Relaxed structures: Cu3Sn

Films of Cu3Sn were cut with (001) or (100) faces. Each has the bulk's composition, and bare surfaces. The in-plane lattice was held at the bulk's, and all atoms relaxed.

The (001) surface of Cu3Sn (Pmmn), 9.6 Å film, relaxed in PBEsol (VASP):
16
Lattice="4.2595 0 0 0 5.4355 0 0 0 21.0617" pbc="T T F"
Sn 0 0 6.504
Cu 0 2.718 6.908
Cu 2.13 1.373 7.374
Cu 2.13 4.063 7.374
Cu 0 1.293 8.951
Cu 0 4.143 8.951
Cu 2.13 0 9.588
Sn 2.13 2.718 9.702
Sn 0 0 11.36
Cu 0 2.718 11.473
Cu 2.13 1.425 12.111
Cu 2.13 4.011 12.111
Cu 0 1.345 13.688
Cu 0 4.091 13.688
Cu 2.13 0 14.154
Sn 2.13 2.718 14.558
